Relaxed structures from a DFT study of interstitial Zn in TeO2 (P41212)

They can include metastable forms and reference structures, such as a clean host or a free molecule. Learned potentials proposed many of the starting structures, and made any amorphous part.

A periodic cell (O32Te16Zn, charge +2), relaxed in r2SCAN:
49
Lattice="-9.6885 0 0 0 -9.6885 0 -4.8443 -4.8443 7.7035" pbc="T T T"
Te -4.667 -4.702 0.001
O -3.097 -6.019 0.511
O -7.894 -5.891 0.545
O -8.004 -1.336 0.531
O -2.888 -1.226 0.464
Zn -7.051 -9.359 0.853
O -8.862 -8.548 1.24
O -4.045 -8.511 1.366
O -9.108 -3.622 1.44
O -4.118 -3.557 1.392
Te -2.548 -7.084 1.968
Te -7.526 -2.514 1.96
Te -2.535 -2.342 2.008
Te -7.335 -6.836 2.062
O -6.191 -10.32 2.392
O -10.992 -10.392 2.505
O -11.08 -5.437 2.503
O -6.148 -5.348 2.51
O -3.771 -11.416 3.286
O -3.806 -6.649 3.309
O -8.561 -11.573 3.398
O -8.632 -6.487 3.354
Te -5.001 -9.759 3.776
Te -9.873 -9.881 3.922
Te -9.937 -4.902 3.899
Te -4.905 -4.943 3.931
O -6.591 -8.432 4.269
O -11.581 -3.621 4.349
O -11.388 -8.532 4.386
O -6.455 -3.566 4.362
O -5.564 -10.815 5.24
O -10.399 -6.033 5.32
O -5.564 -6.032 5.304
O -10.421 -11.011 5.351
Te -7.106 -12.143 5.715
Te -12.054 -12.25 5.827
Te -11.96 -7.428 5.809
Te -7.147 -7.445 5.773
O -13.388 -4.245 6.226
O -8.246 -4.187 6.233
O -8.388 -9.062 6.255
O -13.237 -9.028 6.286
O -5.968 -8.002 7.135
O -10.982 -13.046 7.191
O -5.968 -12.66 7.183
O -10.798 -7.951 7.195
Te -4.968 -14.318 7.584
Te -14.416 -9.565 7.646
Te -9.225 -4.872 7.665

A periodic cell (O32Te16Zn), relaxed in r2SCAN:
49
Lattice="-9.6885 0 0 0 -9.6885 0 -4.8443 -4.8443 7.7035" pbc="T T T"
Te -9.495 -4.728 0.019
Te -4.644 -9.582 0.07
O -7.736 -1.531 0.374
Te -1.05 -9.154 0.483
O -3.045 -6.153 0.539
O -7.96 -6.013 0.549
O -3.183 -1.208 0.64
O -9.001 -8.589 1.264
O -4.072 -3.705 1.406
O -4.295 -8.423 1.542
O -8.972 -3.647 1.482
Te -7.37 -7.026 2.026
Te -7.336 -2.424 1.969
Te -2.568 -2.432 1.988
Te -2.634 -7.124 2.107
O -6.117 -10.341 2.364
O -10.933 -5.515 2.432
O -6.244 -5.515 2.546
O -10.987 -10.404 2.561
O -3.739 -11.552 3.347
O -8.5 -11.427 3.273
O -8.629 -6.656 3.378
O -3.846 -6.45 3.504
Te -4.991 -9.746 3.744
Te -9.784 -4.968 3.829
Te -9.758 -9.839 3.895
Te -5.009 -4.893 3.973
O -11.271 -3.433 4.068
O -6.475 -8.339 4.258
O -6.754 -3.573 4.347
O -11.339 -8.524 4.41
O -5.649 -10.768 5.165
O -10.23 -10.93 5.334
O -10.399 -5.936 5.315
O -5.629 -5.933 5.411
Te -12.079 -12.282 5.564
Te -7.158 -12.051 5.712
O -13.177 -4.189 5.732
Te -7.036 -7.366 5.799
Te -11.916 -7.464 5.86
O -8.244 -9.126 6.293
O -13.162 -9.042 6.342
O -8.185 -13.757 6.605
O -5.713 -12.555 6.825
O -11.088 -13.043 7.07
O -10.64 -8.029 7.13
O -5.901 -7.946 7.165
Zn -12.756 -14.269 7.577
Te -9.449 -9.633 7.641

A periodic cell (O32Te16Zn, charge +1, atomic moments summing to 0.7 μB), relaxed in r2SCAN:
49
Lattice="-9.6885 0 0 0 -9.6885 0 -4.8443 -4.8443 7.7035" pbc="T T T"
Te -9.485 -4.722 0.014
Te -4.643 -9.567 0.077
O -7.787 -1.501 0.391
Te -1.004 -9.292 0.462
O -3.099 -6.079 0.545
O -7.951 -6.008 0.564
O -3.179 -1.209 0.631
O -9.051 -8.688 1.237
O -4.139 -3.665 1.39
O -4.275 -8.405 1.539
O -8.981 -3.636 1.484
Te -7.32 -6.987 2.048
Te -2.617 -2.47 1.965
Te -7.341 -2.414 1.962
Te -2.626 -7.066 2.076
O -6.115 -10.353 2.371
O -10.944 -10.407 2.487
O -10.978 -5.511 2.457
O -6.191 -5.523 2.576
O -8.473 -11.451 3.329
O -3.726 -11.562 3.363
O -8.637 -6.647 3.354
O -3.744 -6.532 3.487
Te -4.997 -9.768 3.763
Te -9.799 -4.96 3.841
Te -9.746 -9.832 3.861
Te -4.979 -4.864 4.033
O -11.287 -3.441 4.081
O -11.345 -8.485 4.332
O -6.491 -8.379 4.268
O -6.638 -3.618 4.417
O -5.618 -10.811 5.196
O -10.263 -10.902 5.303
O -10.401 -5.929 5.321
O -5.558 -6 5.398
Te -12.076 -12.24 5.551
Te -7.135 -12.066 5.74
O -13.26 -4.119 5.748
Te -11.926 -7.451 5.807
Te -7.062 -7.392 5.795
O -8.269 -9.113 6.272
O -13.159 -9.039 6.327
O -8.181 -13.767 6.599
O -11.092 -13.043 7.044
O -5.782 -12.521 6.997
O -10.655 -8 7.089
O -5.931 -7.951 7.177
Zn -12.691 -14.247 7.54
Te -9.502 -9.602 7.618

A periodic cell (O32Te16Zn, charge +1, atomic moments summing to 0.7 μB), relaxed in r2SCAN:
49
Lattice="-9.6885 0 0 0 -9.6885 0 -4.8443 -4.8443 7.7035" pbc="T T T"
Te -9.564 -9.468 0.043
Te -9.576 -4.711 0.14
O -3.187 -6.035 0.448
O -7.883 -5.978 0.465
O -8.094 -1.199 0.487
O -3.15 -1.149 0.474
O -4.166 -8.443 1.327
O -4.15 -3.592 1.343
O -8.989 -8.337 1.459
O -8.957 -3.67 1.585
Te -2.584 -7.19 1.793
Te -7.352 -7.075 1.918
Te -7.42 -2.283 1.886
Te -2.562 -2.259 1.877
O -6.009 -10.399 2.178
O -10.92 -10.328 2.329
O -11.049 -5.479 2.344
O -5.957 -5.429 2.31
O -8.45 -11.351 3.334
O -3.71 -11.336 3.281
O -3.67 -6.637 3.26
O -8.375 -6.316 3.332
Te -5.039 -9.808 3.684
Te -4.74 -4.993 3.687
Te -9.875 -9.823 3.816
Te -10.107 -4.835 3.823
O -6.816 -8.704 4.001
O -11.556 -8.644 4.395
O -11.684 -3.727 4.359
O -6.622 -3.688 4.387
Zn -7.456 -5.449 4.946
O -10.375 -11.068 5.135
O -5.579 -10.939 5.138
O -10.451 -6.128 5.142
O -5.516 -6.025 5.052
Te -7.101 -12.098 5.716
Te -12.025 -12.197 5.808
Te -6.982 -7.905 5.836
Te -12.046 -7.443 5.76
O -8.494 -9.14 6.214
O -8.413 -4.252 6.221
O -13.28 -4.08 6.348
O -13.431 -8.869 6.386
O -10.818 -12.791 7.118
O -6.057 -12.674 7.187
O -10.864 -7.938 7.152
Te -9.575 -14.471 7.654
Te -9.634 -9.574 7.701
O -6.154 -7.995 7.698

A periodic cell (O32Te16Zn), relaxed in r2SCAN:
49
Lattice="-9.6885 0 0 0 -9.6885 0 -4.8443 -4.8443 7.7035" pbc="T T T"
Te -4.735 -9.481 0.006
O -7.758 -1.351 0.348
O -8.072 -6.079 0.509
O -3.093 -6.098 0.495
Te -1.057 -9.111 0.587
O -3.102 -1.231 0.559
O -4.117 -3.677 1.375
O -8.95 -3.617 1.407
O -4.266 -8.41 1.514
O -9.274 -8.36 1.599
Te -2.608 -2.41 1.945
Te -7.36 -2.323 1.884
Te -7.573 -7.155 1.977
Te -2.68 -7.025 2.085
O -6.141 -10.291 2.351
O -10.977 -5.435 2.426
O -10.936 -10.378 2.514
O -6.291 -5.537 2.454
O -8.522 -11.425 3.242
O -3.77 -11.496 3.3
O -8.608 -6.582 3.436
O -3.869 -6.418 3.42
Te -4.972 -9.757 3.714
Te -9.801 -4.888 3.802
Te -5.121 -4.839 3.774
Te -9.701 -9.798 3.858
O -11.223 -3.394 4.167
O -11.313 -8.398 4.265
O -6.5 -8.349 4.264
O -6.756 -3.587 4.316
O -5.623 -10.797 5.132
O -10.237 -10.765 5.347
O -10.414 -5.873 5.295
O -5.577 -5.898 5.304
Te -12.101 -12.441 5.72
Te -7.159 -12.071 5.702
Te -11.829 -7.401 5.755
Te -7.093 -7.375 5.772
O -13.094 -4.346 5.787
O -13.059 -9.041 6.326
O -8.128 -9.078 6.357
O -8.229 -13.741 6.522
O -5.719 -12.549 6.843
Zn -4.337 -5.657 6.892
O -10.554 -7.936 7.029
O -10.862 -12.872 7.122
O -5.767 -7.776 7.059
Te -9.472 -9.605 7.581
Te -14.31 -9.536 7.642

A periodic cell (O32Te16Zn), relaxed in r2SCAN:
49
Lattice="-9.6885 0 0 0 -9.6885 0 -4.8443 -4.8443 7.7035" pbc="T T T"
Te -4.713 -9.537 0.033
Te -9.686 -9.367 0.003
Te -9.559 -4.916 0.047
O -6.134 -2.834 0.105
Te -4.681 -4.743 0.201
O -8.277 -1.33 0.432
O -7.965 -6.108 0.499
O -3.255 -6.025 0.503
O -3.222 -1.335 0.475
O -8.987 -3.765 1.423
O -4.137 -8.531 1.525
O -9.021 -8.429 1.494
O -4.106 -3.736 1.69
Te -7.353 -2.381 1.734
Te -2.543 -2.305 1.941
Te -2.547 -7.21 2.029
Te -7.391 -7.129 1.999
O -10.902 -10.425 2.212
O -6.111 -10.349 2.278
O -6.138 -5.482 2.445
O -10.972 -5.525 2.514
O -8.534 -11.325 3.247
O -3.621 -11.338 3.343
O -8.539 -6.543 3.35
O -3.789 -6.538 3.269
Te -9.797 -9.896 3.669
O -11.606 -8.304 3.687
Te -5.049 -9.833 3.757
Te -9.815 -4.904 3.835
Te -4.932 -4.946 3.822
O -6.744 -8.564 4.383
O -11.471 -3.736 4.411
O -6.636 -3.803 4.455
O -5.59 -11.014 5.11
O -10.497 -10.929 5.105
O -5.418 -6.147 5.241
O -10.205 -6.028 5.334
Te -7.161 -12.233 5.731
Te -11.325 -7.702 5.656
Te -11.959 -12.224 5.788
Te -7.219 -7.436 5.825
O -13.361 -9.147 6.319
Zn -4.026 -7.077 6.315
O -13.253 -4.139 6.384
O -8.319 -4.145 6.432
O -8.421 -8.867 6.512
O -5.88 -7.892 7.097
O -10.782 -12.712 7.185
O -5.931 -12.578 7.152

A periodic cell (O64Te32Zn, charge +2), relaxed in r2SCAN:
97
Lattice="0 9.6885 -7.7035 9.6885 0 -7.7035 -9.6885 0 -7.7035" pbc="T T T"
O -1.282 9.068 -20.693
O 1.116 7.835 -19.771
Te -0.115 9.54 -19.294
Te 4.674 9.607 -19.304
O -1.74 6.014 -18.766
O -0.691 8.462 -17.859
O 4.121 8.473 -17.925
Te -2.257 7.136 -17.353
Te 2.553 7.126 -17.322
O -3.572 5.514 -16.835
O 1.265 5.547 -16.81
O -5.964 6.619 -15.89
O -1.134 6.591 -15.938
O 3.719 6.629 -15.924
Te -4.683 4.997 -15.392
Te 0.126 5.048 -15.395
Te 4.991 5.019 -15.387
Te -4.371 9.649 -15.446
O -3.104 3.7 -14.882
O -7.969 8.338 -14.893
O -2.877 8.476 -14.942
O 6.603 8.544 -14.909
O 1.747 8.551 -14.894
O 1.809 3.829 -14.843
O 0.8 1.123 -14.182
O -4.131 6.145 -14.004
O 5.536 6.142 -13.978
O 0.621 6.172 -13.966
Te -2.586 2.583 -13.451
Te -7.508 7.172 -13.464
Te 2.269 7.437 -13.468
Te 7.126 7.431 -13.476
Te -2.517 7.36 -13.405
Te 2.375 2.899 -13.333
O 3.574 9.012 -12.969
O -6.189 9.092 -13.026
O -6.155 4.158 -12.919
O -1.327 4.228 -12.921
O 3.592 4.353 -12.903
O -1.281 8.987 -12.948
O 5.946 3.117 -12.102
O -3.748 7.996 -12.145
O 6.007 7.976 -12.057
O -3.727 3.058 -12.034
O 1.113 3.252 -12.016
O 1.154 7.966 -12.033
Te -0.148 9.54 -11.55
Te 4.697 9.555 -11.56
Te -5.039 4.641 -11.485
Te 9.539 4.693 -11.532
Te -0.222 4.852 -11.541
Te 4.779 4.802 -11.438
O -1.58 1.277 -11.08
O 3.102 1.266 -11.079
O -1.855 6.079 -11.074
O -6.607 5.968 -11.009
O 3.163 6.038 -10.999
O -5.585 3.496 -10.068
O 4.207 3.631 -10.104
O 8.964 3.594 -10.115
O -0.697 3.733 -10.085
O -0.748 8.447 -10.132
O 4.198 8.444 -10.115
Te 7.332 2.317 -9.672
Te -7.199 2.225 -9.632
Te -2.194 2.334 -9.644
Te 2.563 2.301 -9.591
Te -2.346 7.152 -9.588
Te 2.594 7.158 -9.589
O -3.409 0.618 -9.191
O 1.319 0.691 -9.119
O 6.128 0.685 -9.122
O -3.583 5.509 -9.119
O 1.296 5.531 -9.084
O -6.165 1.496 -8.198
O -1.069 1.818 -8.228
O 3.719 1.768 -8.209
O 8.484 1.799 -8.212
O -1.169 6.575 -8.238
Te 9.549 0.18 -7.831
Te 0.124 4.94 -7.751
Te 0.165 0.159 -7.715
Te 4.99 0.159 -7.708
O -3.098 3.699 -7.195
O 1.72 3.677 -7.176
Zn -7.057 0.361 -6.841
O -4.064 1.194 -6.36
O 0.67 1.255 -6.271
O 5.535 1.265 -6.284
O 0.621 6.044 -6.266
Te 2.251 2.548 -5.755
Te -2.534 2.613 -5.766
O -1.29 4.2 -5.248
O 1.116 3.069 -4.339
O 3.032 1.126 -3.345
O -1.777 1.201 -3.348
O 1.122 0.575 -1.479

A periodic cell (O64Te32Zn), relaxed in r2SCAN:
97
Lattice="0 9.6885 -7.7035 9.6885 0 -7.7035 -9.6885 0 -7.7035" pbc="T T T"
O -1.289 8.867 -20.722
O 1.176 7.914 -19.792
Te -0.16 9.48 -19.358
O -1.773 6.042 -18.784
O -0.682 8.441 -17.877
O 4.11 8.57 -17.942
Te 2.63 7.271 -17.437
Te -2.268 7.149 -17.349
O -3.522 5.53 -16.799
O 1.509 5.566 -16.582
O 4.028 6.807 -16.241
O -1.063 6.634 -15.979
O -5.967 6.615 -15.897
Te -4.678 4.997 -15.407
Te 0.139 5.071 -15.385
O -3.088 3.654 -14.923
O -7.999 8.465 -14.942
O -3.099 8.521 -14.882
O 6.472 8.479 -14.874
O 1.679 3.586 -14.818
Te 3.765 5.391 -14.802
O 1.772 8.49 -14.842
O 0.606 1.167 -13.995
O -4.124 6.079 -13.984
O 0.594 6.117 -13.876
O 5.182 6.195 -13.726
Te 2.14 2.362 -13.461
Te -2.557 2.566 -13.481
Te 6.931 7.348 -13.452
Te -7.425 7.365 -13.533
Te -2.521 7.461 -13.417
Te 2.186 7.519 -13.28
O -6.132 4.177 -12.96
O -1.282 4.188 -12.989
O -6.133 9.058 -13.046
O 3.56 4.117 -12.885
O -1.372 9.081 -12.87
O 3.543 9.083 -12.911
O -3.683 3.138 -12.083
O 5.996 3.12 -12.112
O -3.755 7.923 -12.073
O 1.073 2.96 -12.047
O 5.993 8.042 -11.97
O 0.996 8.075 -11.926
Te -4.978 9.621 -11.676
Te -0.107 4.723 -11.616
Te -4.945 4.783 -11.615
Te 4.757 4.699 -11.536
Te 4.687 9.617 -11.504
Te -0.222 9.679 -11.464
O -1.722 1.176 -11.157
O -1.469 6.233 -11.177
O 3.136 1.248 -11.123
O -6.592 6.078 -11.11
O -6.627 1.227 -11.038
O 3.134 6.045 -11.008
O -5.486 3.648 -10.177
O -0.722 3.67 -10.167
O 4.185 3.594 -10.117
O 9.002 3.637 -10.132
O 4.139 8.518 -10.082
O -0.7 8.727 -9.94
Te -2.171 2.26 -9.689
Te -7.151 2.302 -9.595
Te 2.593 2.297 -9.645
Te 7.362 2.332 -9.588
O -3.375 5.225 -9.581
Te -2.414 6.844 -9.631
Te 2.56 7.133 -9.586
O -3.461 0.635 -9.09
O 1.434 0.581 -9.131
O 6.145 0.704 -9.079
O 1.276 5.534 -9.093
O -8.312 0.708 -9.027
Zn -4.393 3.92 -8.482
O -0.957 1.728 -8.367
O 8.586 1.756 -8.265
O -5.843 1.891 -8.289
O 3.74 1.806 -8.232
O -1.212 6.459 -8.211
Te -9.623 0.088 -7.809
Te 0.227 0.132 -7.752
Te -4.629 0.11 -7.713
Te 4.968 0.173 -7.707
Te 0.136 4.948 -7.707
O -2.954 3.534 -7.266
O 1.798 3.685 -7.21
O -4.137 1.227 -6.274
O 0.714 1.264 -6.335
O 5.521 1.258 -6.266
O 0.669 6.071 -6.276
Te -2.515 2.525 -5.772
Te 2.298 2.584 -5.773
O -1.287 4.188 -5.277
O 1.122 3.127 -4.391
Te -0.15 4.712 -3.875
O -1.854 1.276 -3.36

A periodic cell (O64Te32Zn, charge +1, atomic moments summing to 0.7 μB), relaxed in r2SCAN:
97
Lattice="0 9.6885 -7.7035 9.6885 0 -7.7035 -9.6885 0 -7.7035" pbc="T T T"
O -1.25 8.946 -20.646
O 1.173 7.883 -19.777
Te -0.06 9.503 -19.268
O -1.714 6.034 -18.804
O -0.647 8.427 -17.851
O 4.161 8.479 -17.839
Te -2.261 7.114 -17.359
Te 2.557 7.127 -17.292
O -3.499 5.465 -16.873
O 1.292 5.533 -16.789
O -0.99 1.96 -16.092
O -1.133 6.61 -15.938
O 3.735 6.58 -15.923
Te -4.672 5.016 -15.442
Te 0.132 5.021 -15.392
O -7.871 8.174 -14.968
O -3.093 3.679 -14.881
O 1.777 8.52 -14.903
O -2.985 8.571 -14.9
O 1.705 3.707 -14.836
O 6.489 8.417 -14.78
O 0.605 1.004 -14.139
O -4.132 6.16 -14.065
O 5.451 5.993 -13.963
O 0.644 6.141 -13.967
Te 2.297 7.426 -13.458
Te -2.606 2.629 -13.411
Te 2.305 2.694 -13.385
Te 6.979 7.183 -13.44
Te -7.347 7.261 -13.428
Te -2.495 7.437 -13.438
O -6.143 8.991 -12.995
O 3.607 9.008 -12.997
O -6.119 4.172 -12.89
O -1.302 4.211 -12.936
O 3.536 4.161 -12.929
O -1.276 8.99 -12.938
O 5.992 3.123 -12.101
O -3.708 7.96 -12.091
O -3.711 3.125 -11.984
O 1.089 3.117 -12.035
O 5.943 7.787 -12.001
O 1.187 7.979 -12.042
Te -4.999 9.537 -11.591
Te 4.729 9.558 -11.579
Te 4.701 4.742 -11.518
Te -4.971 4.75 -11.492
Te -0.171 4.776 -11.534
Te -0.12 9.583 -11.516
O -6.352 1.386 -11.264
O -1.646 1.2 -11.072
O 3.095 1.233 -11.107
O 3.118 6.026 -11.075
O -6.594 6.034 -11.019
O -1.753 6.054 -11.047
O 8.962 3.63 -10.217
O 4.171 3.615 -10.131
O -0.676 3.66 -10.106
O -0.674 8.438 -10.137
O 4.07 8.547 -10.139
O -5.432 3.705 -10.012
Te -7.228 2.236 -9.807
Te 7.402 2.388 -9.719
Te -2.216 2.295 -9.646
Te 2.559 2.275 -9.632
Te 2.553 7.115 -9.623
Te -2.23 7.167 -9.59
O -3.54 0.684 -9.136
O 1.342 0.656 -9.126
O -3.531 5.539 -9.095
O 1.328 5.499 -9.095
O 6.331 0.671 -8.895
O -6.257 1.514 -8.273
O 3.783 1.767 -8.285
O 3.812 6.586 -8.328
O -1.087 1.755 -8.239
O -1.107 6.589 -8.2
Zn -7.773 0.28 -7.772
Te -4.725 4.928 -7.797
Te -4.553 0.05 -7.702
Te 0.186 0.147 -7.708
Te 4.974 0.186 -7.676
Te 0.185 4.95 -7.694
Te 8.71 0.302 -7.26
O -3.096 3.661 -7.239
O 1.797 3.691 -7.21
O -4.175 1.275 -6.322
O 0.726 1.264 -6.312
O 5.493 1.273 -6.216
O 0.714 6 -6.21
Te -2.565 2.57 -5.802
Te 2.345 2.583 -5.775
O -1.273 4.199 -5.316
O 1.144 3.073 -4.395
Te -0.128 4.731 -3.921
O -1.782 1.188 -3.363
O 1.32 0.698 -1.881

A periodic cell (O32Te16Zn), relaxed in r2SCAN:
49
Lattice="-9.6885 0 0 0 -9.6885 0 -4.8443 -4.8443 7.7035" pbc="T T T"
Te -4.703 -9.535 0.021
Te -9.546 -4.702 0.02
Zn -5.817 -6.084 0.391
O -2.889 -5.926 0.409
O -7.875 -6.117 0.653
O -3.297 -1.153 0.67
O -7.98 -1.035 0.656
O -4.198 -8.228 1.288
O -9.276 -8.337 1.361
O -9.032 -3.525 1.406
Te -2.474 -7.07 1.836
Te -7.398 -2.263 1.962
Te -7.645 -7.416 2.052
O -4.447 -3.788 2.071
Te -2.505 -2.189 2.069
O -10.924 -10.493 2.396
O -5.943 -10.397 2.41
O -10.864 -5.504 2.398
O -6.067 -5.855 2.464
O -3.556 -6.514 3.268
O -8.419 -11.403 3.445
O -8.608 -6.672 3.47
O -3.544 -11.349 3.557
Te -4.886 -4.919 3.621
Te -4.939 -9.785 3.877
Te -9.859 -4.964 3.888
Te -9.77 -9.789 4.011
O -6.523 -8.454 4.206
O -6.615 -3.681 4.217
O -11.527 -3.736 4.32
O -11.409 -8.527 4.43
O -10.506 -11.074 5.159
O -5.58 -10.88 5.267
O -10.432 -6.058 5.295
O -5.564 -6.138 5.325
O -8.691 -9.274 5.642
Te -12.106 -12.253 5.694
Te -7.15 -12.293 5.666
Te -6.99 -7.326 5.653
Te -11.969 -7.387 5.809
O -8.434 -4.245 6.261
O -13.158 -9.069 6.38
O -13.201 -4.234 6.352
O -5.992 -12.887 7.036
O -10.901 -12.673 7.15
O -6.044 -8.168 7.093
O -10.828 -7.785 7.26
Te -14.452 -14.435 7.648
Te -9.125 -9.07 7.625

A periodic cell (O32Te16Zn, charge +2), relaxed in HSE06:
49
Lattice="-9.6885 0 0 0 -9.6885 0 -4.8443 -4.8443 7.7035" pbc="T T T"
O -3.104 -6.012 0.511
O -7.908 -5.885 0.549
O -8.007 -1.341 0.525
O -2.894 -1.225 0.476
Zn -7.054 -9.355 0.863
O -8.858 -8.553 1.236
O -4.027 -8.51 1.359
O -9.111 -3.62 1.431
O -4.099 -3.552 1.383
Te -7.553 -2.5 1.948
Te -2.564 -7.061 1.964
Te -2.541 -2.33 2.014
Te -7.356 -6.808 2.06
O -6.173 -10.314 2.378
O -10.99 -10.404 2.508
O -11.073 -5.452 2.513
O -6.146 -5.354 2.512
O -3.768 -11.404 3.278
O -3.809 -6.632 3.3
O -8.561 -11.558 3.388
O -8.621 -6.47 3.36
Te -5.01 -9.772 3.77
Te -9.889 -9.903 3.925
Te -4.914 -4.955 3.936
Te -9.949 -4.915 3.913
O -6.587 -8.443 4.271
O -11.377 -8.539 4.394
O -11.567 -3.633 4.37
O -6.451 -3.575 4.367
O -5.574 -10.827 5.223
O -10.406 -6.042 5.32
O -5.572 -6.042 5.289
O -10.432 -11.017 5.353
Te -7.096 -12.158 5.706
Te -12.041 -12.263 5.836
Te -7.13 -7.464 5.766
Te -11.945 -7.447 5.815
O -13.399 -4.23 6.226
O -8.247 -4.176 6.24
O -13.243 -9.015 6.29
O -8.388 -9.047 6.254
O -5.975 -8.018 7.134
O -11.002 -13.05 7.212
O -5.97 -12.662 7.181
O -10.798 -7.965 7.195
Te -4.955 -14.302 7.581
Te -14.41 -9.556 7.639
Te -9.492 -9.528 7.702
Te -9.198 -4.859 7.669

A periodic cell (O32Te16Zn, charge +1, net moment 1 μB), relaxed in HSE06:
49
Lattice="-9.6885 0 0 0 -9.6885 0 -4.8443 -4.8443 7.7035" pbc="T T T"
Te -9.465 -4.708 0.018
Te -4.626 -9.559 0.078
O -7.797 -1.512 0.395
Te -0.982 -9.301 0.471
O -3.11 -6.053 0.553
O -7.949 -6.003 0.57
O -3.192 -1.221 0.61
O -9.061 -8.681 1.232
O -4.151 -3.659 1.381
O -4.233 -8.41 1.512
O -8.953 -3.644 1.485
Te -2.654 -2.468 1.952
Te -7.355 -2.407 1.958
Te -7.33 -6.958 2.057
Te -2.616 -7.032 2.063
O -6.113 -10.351 2.375
O -10.916 -10.418 2.467
O -10.971 -5.509 2.461
O -6.186 -5.518 2.584
O -3.736 -11.544 3.342
O -8.466 -11.443 3.324
O -8.623 -6.623 3.359
O -3.732 -6.515 3.46
Te -5.012 -9.787 3.769
Te -9.743 -9.847 3.85
Te -9.823 -4.959 3.856
Te -4.983 -4.88 4.028
O -11.292 -3.459 4.109
O -11.346 -8.497 4.33
O -6.478 -8.395 4.285
O -6.617 -3.629 4.439
O -5.621 -10.835 5.194
O -10.243 -10.891 5.294
O -10.426 -5.943 5.308
O -5.54 -6.016 5.38
Te -12.085 -12.259 5.563
Te -7.141 -12.085 5.741
Te -11.925 -7.479 5.794
Te -7.031 -7.41 5.8
O -13.28 -4.087 5.775
O -8.259 -9.079 6.287
O -13.159 -9.045 6.327
O -8.239 -13.761 6.542
O -11.118 -13.037 7.057
O -5.842 -12.504 7.055
O -10.671 -8.014 7.086
O -5.912 -7.955 7.181
Zn -12.655 -14.254 7.569
Te -9.492 -9.588 7.599

A periodic cell (O32Te16Zn), relaxed in HSE06:
49
Lattice="-9.6885 0 0 0 -9.6885 0 -4.8443 -4.8443 7.7035" pbc="T T T"
Te -4.716 -9.457 0.011
O -7.774 -1.355 0.356
O -8.081 -6.072 0.517
O -3.101 -6.097 0.507
Te -1.042 -9.097 0.592
O -3.091 -1.214 0.559
O -4.103 -3.676 1.374
O -8.941 -3.616 1.405
O -4.246 -8.41 1.515
O -9.254 -8.358 1.579
Te -2.627 -2.378 1.943
Te -7.374 -2.314 1.884
Te -7.589 -7.15 1.972
Te -2.69 -7.019 2.085
O -6.146 -10.298 2.346
O -10.984 -5.446 2.437
O -10.941 -10.379 2.52
O -6.29 -5.55 2.452
O -8.519 -11.409 3.244
O -3.777 -11.48 3.297
O -8.614 -6.573 3.423
O -3.872 -6.407 3.407
Te -4.997 -9.774 3.714
Te -9.819 -4.9 3.805
Te -5.144 -4.847 3.771
Te -9.727 -9.817 3.863
O -11.222 -3.413 4.181
O -11.306 -8.392 4.28
O -6.505 -8.359 4.27
O -6.762 -3.589 4.311
O -5.632 -10.8 5.128
O -10.409 -5.881 5.293
O -5.586 -5.909 5.284
O -10.232 -10.766 5.354
Te -12.091 -12.467 5.724
Te -7.14 -12.09 5.7
Te -11.809 -7.402 5.763
Te -7.08 -7.391 5.766
O -13.1 -4.344 5.787
O -13.06 -9.026 6.326
O -8.123 -9.072 6.357
O -8.222 -13.73 6.529
O -5.713 -12.547 6.842
Zn -4.343 -5.673 6.873
O -10.552 -7.946 7.03
O -10.861 -12.885 7.121
O -5.76 -7.774 7.05
Te -9.452 -9.589 7.584
Te -14.291 -9.522 7.643

A periodic cell (O32Te16Zn, charge +2), relaxed in DD-RSH-CAM:
49
Lattice="-9.6885 0 0 0 -9.6885 0 -4.8443 -4.8443 7.7035" pbc="T T T"
O -3.112 -5.979 0.538
O -2.895 -1.2 0.513
O -7.925 -5.849 0.583
O -7.997 -1.321 0.552
Zn -7.038 -9.341 0.876
O -8.844 -8.534 1.207
O -4.013 -8.483 1.327
O -4.087 -3.522 1.348
O -9.115 -3.596 1.403
Te -7.584 -2.485 1.94
Te -2.583 -7.036 1.96
Te -2.565 -2.31 2.014
Te -7.374 -6.781 2.059
O -6.186 -10.298 2.392
O -11.015 -10.429 2.546
O -11.095 -5.468 2.54
O -6.167 -5.365 2.536
O -3.792 -11.391 3.244
O -3.833 -6.609 3.26
O -8.631 -6.443 3.332
O -8.586 -11.549 3.358
Te -5.033 -9.792 3.767
Te -9.91 -9.936 3.936
Te -4.938 -4.98 3.926
Te -9.978 -4.936 3.916
O -6.579 -8.469 4.301
O -11.365 -8.578 4.425
O -11.563 -3.669 4.402
O -6.446 -3.604 4.391
O -5.586 -10.859 5.187
O -10.451 -11.055 5.329
O -10.416 -6.074 5.29
O -5.576 -6.065 5.255
Te -7.069 -12.179 5.702
Te -12.028 -12.296 5.842
Te -11.922 -7.473 5.809
Te -7.108 -7.481 5.766
O -13.39 -4.239 6.25
O -13.22 -9 6.324
O -8.359 -9.029 6.284
O -8.218 -4.167 6.276
O -5.949 -8.024 7.105
O -11.005 -13.065 7.207
O -5.949 -12.658 7.152
O -10.773 -7.977 7.163
Te -4.939 -14.271 7.58
Te -14.393 -9.532 7.639
Te -9.468 -9.502 7.698
Te -9.168 -4.847 7.681
